Crystal record: Nb5V5Cr2 (Pmmm)

Nb5V5Cr2 was derived from V5Cr (Cmmm) by making a 1 + 1 superlattice of V and Nb (100) planes ({110} on the underlying cubic axes).

How was it computed?
VASP relaxed the cell in r2SCAN, with PBE PAW potentials (V_sv, Cr, Nb_sv), a 500 eV cutoff, Gaussian smearing of 0.1 eV. A copy was also relaxed with PBEsol (Quantum ESPRESSO) and the machine-learned potential MACE-MPA-0.

Computing times, on virtual CPUs of a shared Intel Xeon server
Method | k-points | One run
r2SCAN (VASP) | 11×8×3 | not given
r2SCAN (GPAW) | 11×8×3 | 14 min on 8 CPUs
PBEsol (Quantum ESPRESSO) | 11×8×3 | not given
TPSS (VASP) | 11×8×3 | not given
MACE-MPA-0 | n/a | under 1 s on 1 CPU
One run is the wall time to compute the 12-atom cell from scratch, at fixed geometry with those k-points, plus any analysis of its bands, orbitals and charges, which differs between methods.

The properties listed below are for a state with no moment on Cr. The density of states is a broadened average over interpolated bands, and can be 20% or more from the value at the Fermi level itself.

Where are the atoms?
data_Nb5V5Cr2
_symmetry_space_group_name_H-M 'Pmmm'
_symmetry_Int_Tables_number 47
_cell_length_a 3.127
_cell_length_b 4.215
_cell_length_c 13.644
_cell_angle_alpha 90
_cell_angle_beta 90
_cell_angle_gamma 90
loop_
_atom_site_label
_atom_site_fract_x
_atom_site_fract_y
_atom_site_fract_z
Nb1 0 0 0
V1 0 0.5 0.5
Nb2 0 0 0.3462
V2 0 0.5 0.1631
Nb3 0.5 0 0.172
V3 0.5 0.5 0.338
Cr1 0.5 0 0.5
Cr2 0.5 0.5 0

What does the calculation predict?
Property | Method and value
Formation energy (eV/atom) | r2SCAN gives 0.133, PBEsol gives 0.082, MACE-MPA-0 gives 0.059
Volume per atom (Å³) | r2SCAN gives 14.99, PBEsol gives 14.59, MACE-MPA-0 gives 15.23
Bulk modulus (GPa) | MACE-MPA-0 gives 187
Density of states within 0.4 eV of E_F (states/eV per atom) | r2SCAN gives 1.25, PBEsol gives 1.32

It has no band gap in r2SCAN, and the states at the Fermi level are mainly V d and Nb d.

What is known of its stability?
At 0 K, MACE-MPA-0 finds no imaginary vibration in a supercell of 48 atoms. In r2SCAN it is unstable against its elements.